Zr2TiNb3 (P-6m2)

This crystal was derived from ZrTi2 (P-6m2; itself made from Ti by substitution) by replacing 75% of the Ti by Nb in an ordered pattern.

VASP relaxed the cell in r2SCAN, with PBE PAW potentials (Ti_sv, Zr_sv, Nb_sv), a 450 eV cutoff, Gaussian smearing of 0.1 eV. That geometry also served for LDA (VASP). A copy was also relaxed with PBEsol (Quantum ESPRESSO) and the machine-learned potential PET-OMAD-S.

Computing times, on virtual CPUs of a shared Intel Xeon server
Method | k-points | One run
r2SCAN (VASP) | 9×9×7 | not given
r2SCAN (GPAW) | 9×9×7 | 1.9 min on 6 CPUs
PBEsol (Quantum ESPRESSO) | 9×9×7 | not given
LDA (VASP) | 9×9×7 | not given
LAK (VASP) | 9×9×7 | not given
PET-OMAD-S | n/a | under 1 s on 1 CPU
One run is the wall time to compute the 6-atom cell from scratch, at fixed geometry with those k-points, plus any analysis of its bands, orbitals and charges, which differs between methods.

A machine-learned potential finds that this structure, once disturbed, distorts and gains at least 79 meV per atom. The density of states is a broadened average over interpolated bands, and can be 20% or more from the value at the Fermi level itself.

The crystal is hexagonal (P-6m2). Its primitive cell in extended XYZ format, in Å:
6
Lattice="4.8934 0 0 -2.4467 4.2378 0 0 0 5.6154" pbc="T T T"
Nb 2.447 1.413 5.594
Nb 2.447 1.413 2.829
Nb 0 2.825 1.404
Ti 0 2.825 4.212
Zr 0 0 1.404
Zr 0 0 4.212

Property | r2SCAN | PBEsol | PET-OMAD-S | LDA
Formation energy (eV/atom) | 0.198 | 0.194 | 0.169 | n/a
Volume per atom (Å³) | 19.41 | 18.75 | 18.72 | n/a
Bulk modulus (GPa) | n/a | n/a | 126 | n/a
Density of states within 0.4 eV of E_F (states/eV per atom) | 1.25 | 1.30 | n/a | 1.37

It has no band gap in r2SCAN, and the states at the Fermi level are mainly Nb d and Zr d.

At 0 K, PET-OMAD-S finds it unstable, with imaginary vibration at the zone centre (down to 86i cm⁻¹). In r2SCAN it is unstable against its elements.